Relaxed structures from a DFT study of N on Si's site in MoSi2 (P6222)

They can include metastable forms and reference structures, such as a clean host or a free molecule. Learned potentials proposed many of the starting structures, and made any amorphous part.

A periodic cell (Mo24NSi47, charge -1), relaxed in r2SCAN:
72
Lattice="0 -7.9397 -6.5772 0 -7.9397 6.5772 -9.1679 0 -6.5772" pbc="T T T"
Si -8.032 -8.569 -10.993
Si -5.685 -8.603 -8.759
Si -8.035 -7.32 -8.756
Mo -5.692 -5.96 -8.752
Si -7.96 -4.638 -8.759
Mo -8.02 -9.965 -8.735
Si -6.974 -13.358 -6.594
Si -6.858 -10.684 -6.572
Si -9.152 -9.226 -6.574
Si -4.569 -9.23 -6.575
Mo -6.845 -7.954 -6.569
Mo -2.217 -7.869 -6.594
Si -9.135 -6.643 -6.577
Si -4.541 -6.647 -6.579
Si -6.86 -5.293 -6.569
Mo -9.144 -3.994 -6.564
Mo -4.577 -3.963 -6.566
Si -6.851 -2.683 -6.575
Si -9.121 -1.198 -6.59
Si -5.701 -15.238 -4.37
Si -5.741 -12.592 -4.406
Si -7.986 -11.294 -4.395
Si -3.415 -11.269 -4.397
Mo -5.705 -9.942 -4.403
Mo -1.124 -9.938 -4.401
Si -3.399 -8.599 -4.383
Si -5.687 -7.301 -4.38
Si -1.048 -7.264 -4.422
Mo -7.996 -5.978 -4.386
Mo -3.432 -5.961 -4.361
Si -5.729 -4.629 -4.369
Si -7.992 -3.318 -4.386
Si -3.405 -3.322 -4.362
Mo -5.703 -2.002 -4.351
Mo -7.984 -13.905 -4.298
Si -7.998 -8.595 -4.347
Si -1.105 -4.665 -4.328
Mo -1.123 -13.927 -2.321
Si -3.461 -15.225 -2.225
Si -3.378 -12.575 -2.196
Si -5.725 -11.278 -2.209
Si -1.177 -11.272 -2.208
Mo -7.991 -9.979 -2.208
Mo -3.417 -9.939 -2.199
Si -5.691 -8.61 -2.207
Si -1.111 -8.594 -2.213
Si -3.442 -7.309 -2.171
Mo -5.693 -5.981 -2.203
Mo -1.141 -5.975 -2.161
Si -7.94 -4.659 -2.216
Si -3.394 -4.635 -2.174
Si -5.745 -3.344 -2.176
Si -1.137 -3.335 -2.178
Mo -3.395 -1.973 -2.159
Si -8.075 -7.299 -2.075
N -0.982 -14.013 -0.316
Mo -0.025 -12.035 -0.004
Si -2.256 -10.62 -0.009
Si -4.582 -9.251 -0.005
Mo -6.798 -7.994 -0.006
Mo -2.267 -7.956 0.014
Si -4.57 -6.645 0.009
Si -2.281 -5.289 -0.004
Mo -4.574 -3.99 -0.002
Si -2.245 -2.681 0.005
Si -2.385 -13.114 0.13
Mo -1.121 -9.96 2.171
Si -3.43 -8.608 2.19
Si -1.088 -7.337 2.168
Mo -3.414 -5.96 2.179
Si -1.153 -4.607 2.167
Si -1.044 -8.625 4.38

A periodic cell (Mo24NSi47, charge -3), relaxed in r2SCAN:
72
Lattice="0 -7.9397 -6.5772 0 -7.9397 6.5772 -9.1679 0 -6.5772" pbc="T T T"
Si -8.045 -8.551 -10.978
Mo -8.026 -9.964 -8.793
Si -5.703 -8.604 -8.755
Si -8.06 -7.32 -8.75
Mo -5.726 -5.967 -8.752
Si -7.996 -4.627 -8.753
N -8.543 -13.337 -7.697
Si -7.102 -13.481 -6.609
Si -6.89 -10.656 -6.565
Si -4.588 -9.255 -6.558
Mo -6.89 -7.97 -6.571
Si -4.584 -6.66 -6.573
Si -6.882 -5.293 -6.571
Mo -4.584 -3.98 -6.563
Si -6.855 -2.692 -6.599
Si -9.167 -1.157 -6.573
Mo -4.59 -11.915 -6.549
Mo -2.363 -7.972 -6.547
Si -1.044 -7.236 -4.554
Si -8.022 -3.252 -4.482
Si -5.712 -15.238 -4.363
Si -5.785 -12.589 -4.408
Si -8.025 -11.266 -4.36
Si -3.432 -11.276 -4.382
Mo -5.745 -9.935 -4.377
Mo -1.148 -9.947 -4.407
Si -3.448 -8.598 -4.364
Si -5.722 -7.315 -4.378
Mo -8.021 -5.99 -4.398
Mo -3.457 -5.966 -4.376
Si -5.726 -4.636 -4.375
Si -1.161 -4.645 -4.368
Si -3.422 -3.33 -4.365
Mo -5.724 -2.016 -4.367
Mo -8.004 -13.893 -4.294
Si -8.055 -8.579 -4.321
Si -7.835 -4.542 -2.447
Si -3.448 -15.223 -2.176
Mo -1.178 -13.84 -2.192
Si -3.424 -12.569 -2.17
Si -5.753 -11.285 -2.201
Si -1.177 -11.215 -2.2
Mo -8.035 -9.967 -2.18
Mo -3.439 -9.938 -2.197
Si -5.711 -8.616 -2.191
Si -1.127 -8.572 -2.234
Si -3.452 -7.303 -2.187
Mo -5.663 -5.986 -2.194
Mo -1.16 -5.983 -2.185
Si -3.416 -4.636 -2.175
Si -5.722 -3.321 -2.151
Si -1.174 -3.331 -2.172
Mo -3.455 -2.005 -2.178
Si -8.079 -7.216 -1.979
Si -2.306 -10.59 0.029
Si -4.589 -9.262 0.009
Si -0.03 -9.281 0.033
Mo -6.795 -8.03 0.014
Mo -2.293 -7.959 0.014
Si -4.579 -6.658 0.007
Si -0.002 -6.657 0.001
Si -2.297 -5.282 0.009
Mo -0.004 -4.01 0.01
Si -2.296 -2.691 0
Si -2.291 -13.281 0.055
Mo -0.111 -11.819 0.082
Si -3.455 -8.6 2.219
Si -1.147 -7.307 2.207
Mo -3.448 -5.97 2.183
Si -1.165 -4.622 2.217
Mo -1.185 -9.891 2.275
Si -1.095 -8.539 4.459

A periodic cell (Mo24NSi47, charge -2, atomic moments summing to 0.9 μB), relaxed in r2SCAN:
72
Lattice="0 -7.9397 -6.5772 0 -7.9397 6.5772 -9.1679 0 -6.5772" pbc="T T T"
Si -8.03 -8.57 -10.994
Si -5.681 -8.605 -8.761
Si -8.032 -7.323 -8.756
Mo -5.689 -5.962 -8.752
Si -7.958 -4.636 -8.757
Mo -8.007 -9.955 -8.749
Si -6.983 -13.345 -6.594
Si -6.859 -10.673 -6.575
Si -9.151 -9.243 -6.577
Si -4.564 -9.237 -6.577
Mo -6.846 -7.958 -6.571
Mo -2.254 -7.928 -6.57
Si -4.535 -6.652 -6.58
Si -9.134 -6.649 -6.58
Si -6.857 -5.294 -6.573
Mo -9.143 -3.99 -6.568
Mo -4.572 -3.967 -6.567
Si -6.848 -2.683 -6.577
Si -9.128 -1.203 -6.584
Si -5.703 -15.235 -4.372
Si -5.743 -12.592 -4.405
Si -7.987 -11.292 -4.393
Si -3.415 -11.272 -4.395
Mo -5.708 -9.942 -4.402
Mo -1.118 -9.948 -4.39
Si -3.403 -8.601 -4.379
Si -5.687 -7.302 -4.382
Si -1.042 -7.265 -4.438
Mo -7.988 -5.98 -4.402
Mo -3.432 -5.958 -4.357
Si -5.726 -4.632 -4.373
Si -7.989 -3.321 -4.387
Si -3.404 -3.321 -4.364
Mo -5.702 -2.002 -4.362
Mo -7.985 -13.907 -4.288
Si -7.999 -8.594 -4.347
Si -1.099 -4.662 -4.326
Mo -1.117 -13.924 -2.326
Si -3.449 -15.226 -2.216
Si -3.372 -12.58 -2.191
Si -5.723 -11.278 -2.205
Si -1.171 -11.271 -2.202
Mo -7.994 -9.976 -2.205
Mo -3.421 -9.939 -2.199
Si -5.697 -8.608 -2.204
Si -1.104 -8.59 -2.218
Si -3.444 -7.311 -2.174
Mo -5.697 -5.978 -2.202
Mo -1.142 -5.976 -2.16
Si -7.954 -4.66 -2.22
Si -3.397 -4.634 -2.176
Si -5.749 -3.344 -2.18
Si -1.143 -3.332 -2.177
Mo -3.407 -1.987 -2.173
Si -8.079 -7.295 -2.07
N -0.978 -14.017 -0.315
Mo -0.015 -11.972 -0.003
Si -2.257 -10.612 -0.01
Si -4.585 -9.251 -0.006
Mo -6.799 -7.995 -0.007
Mo -2.267 -7.96 0.011
Si -4.572 -6.645 0.008
Si -2.281 -5.285 -0.005
Mo -4.575 -3.99 -0.001
Si -2.251 -2.673 0.005
Si -2.362 -13.112 0.141
Mo -1.124 -9.952 2.183
Si -3.431 -8.604 2.192
Si -1.084 -7.335 2.168
Mo -3.417 -5.96 2.172
Si -1.151 -4.605 2.165
Si -1.058 -8.619 4.389

A periodic cell (Mo24NSi47, charge -5), relaxed in r2SCAN:
72
Lattice="0 -7.9397 -6.5772 0 -7.9397 6.5772 -9.1679 0 -6.5772" pbc="T T T"
Si -8.038 -8.561 -10.975
Mo -8.022 -9.974 -8.78
Si -5.701 -8.605 -8.754
Si -7.984 -4.628 -8.751
Si -8.059 -7.324 -8.746
Mo -5.714 -5.963 -8.741
N -8.7 -13.366 -7.712
Si -7.226 -13.444 -6.649
Si -6.867 -10.707 -6.555
Si -4.582 -9.255 -6.558
Mo -6.884 -7.964 -6.568
Si -4.563 -6.655 -6.577
Si -6.876 -5.293 -6.571
Mo -9.164 -4.009 -6.571
Mo -4.577 -3.972 -6.561
Si -6.849 -2.686 -6.601
Si -9.166 -1.161 -6.577
Mo -4.539 -11.885 -6.55
Mo -2.352 -7.98 -6.536
Si -1.034 -7.236 -4.544
Si -8.024 -3.263 -4.467
Si -5.723 -15.224 -4.369
Si -5.769 -12.597 -4.448
Si -3.426 -11.269 -4.369
Mo -5.734 -9.922 -4.366
Mo -1.133 -9.946 -4.402
Si -3.439 -8.587 -4.367
Si -5.72 -7.3 -4.371
Mo -8.01 -5.987 -4.399
Mo -3.46 -5.958 -4.38
Si -5.73 -4.633 -4.372
Si -1.155 -4.64 -4.357
Si -3.421 -3.328 -4.37
Mo -5.733 -2.01 -4.368
Mo -7.987 -13.9 -4.285
Si -7.996 -11.246 -4.34
Si -8.045 -8.574 -4.304
Si -7.885 -4.562 -2.406
Mo -1.214 -13.95 -2.303
Si -3.439 -15.227 -2.189
Si -3.408 -12.589 -2.175
Si -5.738 -11.292 -2.209
Si -1.179 -11.25 -2.168
Mo -8.026 -9.981 -2.18
Mo -3.432 -9.933 -2.198
Si -5.713 -8.607 -2.19
Si -1.121 -8.583 -2.225
Si -3.455 -7.298 -2.184
Mo -5.691 -5.969 -2.176
Mo -1.156 -5.979 -2.185
Si -3.419 -4.634 -2.175
Si -1.172 -3.328 -2.173
Mo -3.459 -2 -2.186
Si -5.728 -3.324 -2.141
Si -8.136 -7.218 -1.981
Si -2.213 -13.266 0.032
Si -2.281 -10.606 0.031
Si -4.588 -9.257 0.006
Mo -6.808 -8.018 -0.002
Mo -2.291 -7.954 0.005
Si -0.001 -6.661 0.007
Si -4.598 -6.639 0.007
Si -2.295 -5.278 0.003
Si -2.29 -2.68 0.003
Si -0.005 -9.266 0.056
Mo -0.017 -11.768 0.174
Si -3.462 -8.592 2.209
Si -1.161 -7.322 2.2
Mo -3.477 -5.955 2.153
Si -1.174 -4.622 2.195
Mo -1.208 -9.88 2.27
Si -1.108 -8.564 4.446

A periodic cell (Mo24NSi47, charge -1), relaxed in r2SCAN:
72
Lattice="0 -7.9397 -6.5772 0 -7.9397 6.5772 -9.1679 0 -6.5772" pbc="T T T"
Si -8.15 -8.61 -10.982
Mo -8.091 -9.956 -8.79
Si -5.772 -8.599 -8.792
Si -8.131 -7.328 -8.773
Mo -5.801 -5.955 -8.79
Si -8.05 -4.598 -8.767
Si -6.833 -13.096 -6.754
Mo -4.628 -11.904 -6.605
Si -6.932 -10.603 -6.598
Si -4.638 -9.241 -6.602
Mo -6.943 -7.952 -6.609
Mo -2.411 -7.987 -6.597
Si -4.624 -6.64 -6.615
Si -6.941 -5.281 -6.608
Mo -4.633 -3.985 -6.597
Si -6.94 -2.674 -6.614
N -8.214 -14.016 -6.288
Si -1.141 -7.29 -4.527
Si -5.746 -15.223 -4.376
Si -5.826 -12.567 -4.412
Si -8.041 -11.264 -4.401
Si -3.494 -11.267 -4.397
Mo -1.226 -9.968 -4.401
Mo -5.785 -9.929 -4.41
Si -8.089 -8.583 -4.38
Si -3.502 -8.607 -4.397
Si -5.772 -7.302 -4.43
Mo -8.071 -5.967 -4.45
Mo -3.511 -5.972 -4.411
Si -1.263 -4.65 -4.384
Si -5.811 -4.625 -4.428
Si -8.076 -3.327 -4.427
Si -3.48 -3.333 -4.427
Mo -5.804 -1.971 -4.442
Mo -8.085 -13.918 -4.29
Mo -1.224 -13.9 -2.303
Si -1.2 -8.59 -2.258
Mo -5.778 -5.952 -2.251
Si -8.107 -4.656 -2.277
Si -3.518 -15.24 -2.231
Si -3.462 -12.584 -2.193
Si -5.808 -11.262 -2.211
Si -1.232 -11.289 -2.207
Mo -8.085 -9.932 -2.216
Mo -3.507 -9.938 -2.201
Si -5.798 -8.593 -2.215
Si -8.165 -7.259 -2.176
Si -3.526 -7.297 -2.224
Mo -1.21 -5.975 -2.221
Si -3.471 -4.621 -2.231
Si -5.816 -3.316 -2.244
Si -1.226 -3.317 -2.216
Mo -3.509 -2.001 -2.247
Si -2.249 -13.342 -0.017
Mo -0.014 -12.012 -0.001
Si -2.336 -10.666 -0.028
Si -4.652 -9.23 -0.029
Si -0.07 -9.226 -0.036
Mo -6.978 -7.883 0.007
Mo -2.359 -7.947 -0.027
Si -4.649 -6.636 -0.03
Si -0.057 -6.64 -0.03
Si -2.357 -5.283 -0.036
Mo -0.064 -3.982 -0.028
Si -2.336 -2.675 -0.034
Si -0.091 -1.193 -0.01
Mo -1.199 -9.952 2.139
Si -3.511 -8.6 2.159
Si -1.182 -7.315 2.155
Mo -3.514 -5.955 2.151
Si -1.247 -4.631 2.159
Si -1.161 -8.563 4.396

A periodic cell (Mo24NSi47, charge -2, atomic moments summing to 0.9 μB), relaxed in r2SCAN:
72
Lattice="0 -7.9397 -6.5772 0 -7.9397 6.5772 -9.1679 0 -6.5772" pbc="T T T"
Si -8.088 -8.593 -10.974
Mo -8.035 -9.936 -8.779
Si -5.723 -8.585 -8.776
Si -8.084 -7.314 -8.755
Mo -5.746 -5.944 -8.768
Si -8.003 -4.587 -8.748
Si -6.801 -13.081 -6.743
Mo -9.14 -11.95 -6.563
Mo -4.583 -11.895 -6.587
Si -6.883 -10.585 -6.581
Si -4.585 -9.229 -6.585
Mo -2.357 -7.974 -6.576
Mo -6.891 -7.941 -6.588
Si -4.572 -6.629 -6.596
Si -6.892 -5.269 -6.588
Si -6.885 -2.661 -6.599
N -8.156 -14.011 -6.274
Si -1.087 -7.276 -4.512
Si -5.711 -15.212 -4.369
Si -5.782 -12.557 -4.397
Si -7.998 -11.251 -4.387
Si -3.446 -11.259 -4.383
Mo -1.17 -9.956 -4.388
Mo -5.738 -9.915 -4.394
Si -8.046 -8.568 -4.359
Si -3.45 -8.592 -4.381
Si -5.724 -7.29 -4.411
Mo -8.022 -5.957 -4.431
Mo -3.458 -5.956 -4.397
Si -5.757 -4.613 -4.409
Si -1.199 -4.638 -4.364
Si -8.023 -3.312 -4.411
Si -3.429 -3.323 -4.407
Mo -5.747 -1.969 -4.413
Mo -8.046 -13.9 -4.269
Mo -1.177 -13.888 -2.292
Si -8.058 -4.64 -2.261
Si -3.467 -15.223 -2.213
Si -3.41 -12.573 -2.178
Si -5.759 -11.253 -2.197
Si -1.184 -11.276 -2.192
Mo -8.045 -9.932 -2.206
Mo -3.455 -9.926 -2.193
Si -5.743 -8.584 -2.2
Si -1.148 -8.578 -2.241
Si -3.477 -7.287 -2.205
Mo -1.17 -5.965 -2.191
Mo -5.725 -5.94 -2.235
Si -3.425 -4.615 -2.213
Si -5.766 -3.304 -2.225
Si -1.177 -3.306 -2.198
Mo -3.459 -1.99 -2.227
Si -8.124 -7.252 -2.14
Si -2.19 -13.317 -0.001
Mo -4.583 -11.912 -0.004
Si -2.285 -10.646 -0.011
Si -4.607 -9.227 -0.014
Si -0.019 -9.228 -0.016
Mo -6.893 -7.931 0.001
Mo -2.309 -7.943 -0.009
Si -4.604 -6.634 -0.011
Si -0.008 -6.635 -0.01
Si -2.312 -5.271 -0.017
Mo -0.016 -3.971 -0.006
Si -2.289 -2.663 -0.017
Si -0.035 -1.188 0.004
Mo -1.157 -9.933 2.164
Si -3.463 -8.588 2.178
Si -1.137 -7.307 2.173
Mo -3.467 -5.947 2.165
Si -1.196 -4.621 2.174
Si -1.115 -8.552 4.415

A periodic cell (Mo24NSi47, charge -3), relaxed in r2SCAN:
72
Lattice="0 -7.9397 -6.5772 0 -7.9397 6.5772 -9.1679 0 -6.5772" pbc="T T T"
Si -8.12 -8.558 -10.974
Mo -8.036 -9.9 -8.785
Si -5.749 -8.602 -8.755
Si -8.093 -7.299 -8.754
Mo -5.752 -5.955 -8.756
Si -8.025 -4.626 -8.747
Si -7.49 -13.539 -6.74
Si -6.907 -10.66 -6.56
Si -4.624 -9.242 -6.559
Mo -6.914 -7.935 -6.56
Si -4.609 -6.635 -6.567
Si -6.912 -5.279 -6.574
Mo -4.62 -3.975 -6.57
Si -6.901 -2.69 -6.58
Mo -4.577 -11.898 -6.543
Mo -2.417 -8.006 -6.525
Si -5.834 -12.588 -4.467
Si -1.092 -7.24 -4.536
Si -5.759 -15.235 -4.357
Si -8.039 -11.269 -4.373
Si -3.461 -11.279 -4.355
Mo -5.772 -9.908 -4.37
Si -8.102 -8.639 -4.439
Si -5.737 -7.294 -4.373
Mo -8.064 -5.954 -4.383
Mo -3.494 -5.944 -4.371
Si -5.773 -4.603 -4.372
Si -1.171 -4.635 -4.38
Si -8.045 -3.286 -4.405
Si -3.465 -3.323 -4.367
Mo -5.76 -1.986 -4.388
Mo -8.043 -13.868 -4.293
Mo -1.178 -9.969 -4.349
Si -3.485 -8.588 -4.348
Si -7.954 -7.369 -2.344
Si -3.498 -15.24 -2.159
Si -5.777 -11.29 -2.219
Si -1.221 -11.236 -2.166
Mo -8.066 -9.931 -2.19
Mo -3.486 -9.929 -2.187
Si -5.744 -8.606 -2.168
Si -1.165 -8.548 -2.236
Si -3.507 -7.283 -2.169
Mo -5.764 -5.963 -2.185
Mo -1.193 -5.962 -2.18
Si -3.445 -4.623 -2.171
Si -8.041 -4.533 -2.235
Si -5.786 -3.321 -2.151
Si -1.217 -3.326 -2.176
Mo -3.491 -1.992 -2.191
Mo -1.155 -13.903 -2.096
Si -3.417 -12.594 -2.139
N -8.605 -6.835 -0.841
Mo -0.074 -11.765 0.007
Si -2.343 -10.607 0.022
Si -4.616 -9.242 0.011
Si -0.068 -9.246 -0.024
Mo -6.898 -8.017 0.045
Mo -2.334 -7.94 0.015
Si -4.66 -6.594 0.031
Si -0.037 -6.645 0.01
Si -2.332 -5.28 0.018
Mo -0.036 -3.985 0.015
Si -2.341 -2.68 0.024
Si -0.079 -1.252 0.016
Si -2.232 -13.283 0.068
Mo -1.21 -9.904 2.221
Si -3.485 -8.591 2.216
Si -1.166 -7.301 2.24
Mo -3.449 -5.974 2.218
Si -1.182 -4.65 2.246
Si -1.186 -8.61 4.442

A periodic cell (Mo24NSi47, charge -3), relaxed in r2SCAN:
72
Lattice="0 -7.9397 -6.5772 0 -7.9397 6.5772 -9.1679 0 -6.5772" pbc="T T T"
Si -8.117 -8.589 -11.012
Mo -8.088 -9.942 -8.796
Si -5.769 -8.585 -8.798
Si -8.142 -7.324 -8.766
Mo -5.786 -5.953 -8.765
Si -8.054 -4.593 -8.755
Si -6.852 -13.066 -6.783
Mo -4.639 -11.905 -6.601
Si -6.937 -10.591 -6.597
Si -4.633 -9.24 -6.606
Mo -6.941 -7.955 -6.603
Mo -2.408 -7.986 -6.588
Si -4.62 -6.644 -6.61
Si -6.942 -5.275 -6.6
Mo -4.629 -3.978 -6.594
Si -6.922 -2.666 -6.622
N -8.152 -13.987 -6.278
Si -1.136 -7.294 -4.518
Si -5.803 -15.218 -4.408
Si -5.835 -12.575 -4.41
Si -8.044 -11.257 -4.399
Si -3.496 -11.275 -4.403
Mo -1.213 -9.97 -4.408
Mo -5.785 -9.924 -4.41
Si -8.105 -8.578 -4.375
Si -3.501 -8.602 -4.401
Si -5.777 -7.301 -4.43
Mo -8.071 -5.969 -4.445
Mo -3.509 -5.965 -4.416
Si -5.803 -4.62 -4.42
Si -1.252 -4.649 -4.37
Si -8.068 -3.313 -4.431
Si -3.477 -3.333 -4.415
Mo -5.793 -1.986 -4.402
Mo -8.105 -13.892 -4.255
Mo -1.227 -13.899 -2.309
Si -1.198 -8.592 -2.256
Mo -5.769 -5.953 -2.26
Si -8.114 -4.645 -2.284
Si -3.516 -15.229 -2.229
Si -3.462 -12.586 -2.198
Si -5.807 -11.269 -2.218
Si -1.232 -11.286 -2.206
Mo -8.111 -9.961 -2.241
Mo -3.497 -9.941 -2.219
Si -5.781 -8.604 -2.229
Si -8.176 -7.274 -2.157
Si -3.527 -7.299 -2.221
Mo -1.236 -5.977 -2.196
Si -3.482 -4.63 -2.226
Si -5.814 -3.313 -2.239
Si -1.222 -3.316 -2.215
Mo -3.504 -1.997 -2.24
Mo -6.898 -8.017 -0.091
Si -2.242 -13.32 -0.017
Mo -0.022 -11.947 0.016
Si -2.339 -10.65 -0.026
Si -4.669 -9.26 -0.036
Si -0.066 -9.244 -0.031
Mo -2.362 -7.96 -0.026
Si -4.663 -6.663 -0.029
Si -0.062 -6.649 -0.022
Si -2.365 -5.281 -0.032
Mo -0.071 -3.977 -0.015
Si -2.344 -2.674 -0.036
Si -0.075 -1.219 -0.019
Mo -1.214 -9.937 2.142
Mo -3.525 -5.959 2.141
Si -3.523 -8.596 2.16
Si -1.193 -7.322 2.157
Si -1.247 -4.634 2.158
Si -1.165 -8.563 4.404

A periodic cell (Mo54NSi107, charge -1), relaxed in r2SCAN:
162
Lattice="0 0 13.1544 13.7519 0 0 6.876 11.9095 0" pbc="T T T"
Mo 6.864 0.001 -0.001
Mo 2.25 0.072 0.036
Si 4.574 1.313 0.009
Si 11.567 2.542 0.015
Si 6.883 2.665 0.005
Mo 13.799 3.87 0.02
Mo 4.603 3.975 0.013
Mo 9.176 3.959 0
Si 11.47 5.213 0
Si 16.037 5.279 0.009
Si 4.588 6.645 0.003
Si 9.173 6.639 0.002
Si 13.755 6.657 0.002
Mo 11.459 7.939 0.014
Si 13.748 9.247 0
Si 18.338 9.242 0.001
Si 9.141 9.253 0.002
Si 11.453 10.63 0.003
Si 16.051 10.614 0.009
Si 6.848 10.717 0.019
Mo 18.274 11.876 0.016
N 14.785 1.885 0.322
Si 12.674 0.651 2.084
Si 8.039 0.644 2.189
Si 3.485 0.66 2.238
Mo 5.737 1.987 2.204
Mo 10.288 1.981 2.216
Si 3.401 3.317 2.198
Si 8.013 3.311 2.197
Si 12.544 3.294 2.218
Si 5.757 4.619 2.205
Si 10.337 4.609 2.187
Si 14.951 4.612 2.207
Mo 8.027 5.949 2.199
Mo 12.623 5.928 2.164
Mo 3.447 5.959 2.194
Si 5.714 7.287 2.195
Si 10.287 7.29 2.186
Si 14.883 7.286 2.196
Si 8.031 8.591 2.19
Si 12.629 8.586 2.187
Si 17.207 8.587 2.189
Mo 5.72 9.883 2.208
Mo 10.301 9.94 2.175
Mo 14.887 9.918 2.199
Si 7.944 11.245 2.202
Si 12.586 11.258 2.195
Si 17.172 11.256 2.208
Mo 1.148 1.97 2.325
Si 1.107 0.611 4.417
Si 5.708 0.643 4.393
Si 10.286 0.645 4.387
Mo 3.44 1.989 4.404
Mo 8.011 1.981 4.399
Mo 12.604 1.977 4.389
Si 5.752 3.319 4.396
Si 10.331 3.321 4.388
Si 14.93 3.345 4.419
Si 3.427 4.621 4.388
Si 8 4.617 4.387
Si 12.589 4.618 4.387
Mo 5.731 5.952 4.388
Mo 10.323 5.956 4.373
Mo 14.897 5.957 4.384
Si 8.042 7.288 4.387
Si 12.62 7.281 4.378
Si 17.208 7.291 4.388
Si 5.705 8.585 4.394
Si 10.291 8.588 4.381
Si 14.874 8.588 4.389
Mo 8.022 9.912 4.391
Mo 12.591 9.916 4.379
Mo 17.178 9.917 4.39
Si 10.323 11.248 4.394
Si 14.913 11.256 4.387
Si 19.488 11.272 4.351
Si 4.586 1.294 6.579
Si 9.164 1.292 6.577
Si 13.742 1.292 6.586
Si 2.295 2.671 6.586
Si 6.876 2.673 6.582
Si 11.457 2.669 6.572
Mo 4.587 3.98 6.583
Mo 9.166 3.98 6.572
Mo 13.749 3.978 6.581
Si 6.88 5.274 6.582
Si 11.455 5.273 6.581
Si 16.046 5.277 6.578
Si 4.585 6.642 6.583
Si 9.168 6.636 6.58
Si 13.748 6.64 6.581
Mo 6.875 7.936 6.583
Mo 11.458 7.936 6.578
Mo 16.041 7.94 6.583
Si 9.166 9.237 6.585
Si 13.747 9.239 6.579
Si 18.335 9.243 6.584
Si 6.868 10.606 6.579
Si 11.458 10.602 6.582
Si 16.039 10.606 6.582
Mo 9.167 11.897 6.58
Mo 13.747 11.898 6.578
Mo 18.331 11.901 6.578
Mo 1.16 1.982 8.742
Si 3.458 0.643 8.762
Si 12.629 0.63 8.77
Si 8.039 0.651 8.77
Mo 5.738 1.981 8.76
Mo 10.295 1.989 8.752
Si 3.419 3.328 8.76
Si 8.007 3.317 8.771
Si 12.562 3.321 8.762
Si 5.756 4.622 8.77
Si 10.328 4.617 8.781
Si 14.919 4.622 8.767
Mo 8.026 5.956 8.781
Mo 12.604 5.957 8.777
Mo 17.186 5.964 8.772
Si 5.711 7.295 8.779
Si 10.294 7.288 8.779
Si 14.875 7.29 8.776
Si 8.039 8.594 8.779
Si 12.621 8.589 8.776
Si 17.209 8.594 8.774
Mo 5.729 9.922 8.782
Mo 10.315 9.919 8.777
Mo 14.889 9.922 8.774
Si 8.001 11.27 8.797
Si 12.585 11.256 8.775
Si 17.168 11.261 8.776
Mo 3.466 1.997 10.929
Mo 12.587 2.001 10.877
Si 14.874 3.299 10.909
Si 1.067 0.677 11.002
Si 5.71 0.653 10.963
Si 10.302 0.655 10.953
Mo 8.013 1.986 10.964
Si 5.758 3.321 10.956
Si 10.351 3.304 10.985
Si 3.427 4.632 10.95
Si 8.012 4.615 10.966
Si 12.59 4.602 10.973
Mo 14.89 5.945 10.979
Mo 5.728 5.951 10.962
Mo 10.322 5.954 10.976
Si 8.043 7.293 10.969
Si 12.616 7.286 10.971
Si 17.214 7.298 10.965
Si 5.708 8.602 10.972
Si 10.288 8.597 10.98
Si 14.873 8.594 10.964
Mo 8.021 9.923 10.976
Mo 12.596 9.927 10.97
Mo 17.178 9.92 10.956
Si 10.304 11.264 10.97
Si 14.921 11.262 10.969
Si 19.519 11.302 11.012
Si 2.405 2.789 12.999
Si 9.179 1.305 13.152
Si 6.894 5.273 13.153
Mo 6.875 7.929 13.152
Mo 16.038 7.942 13.151
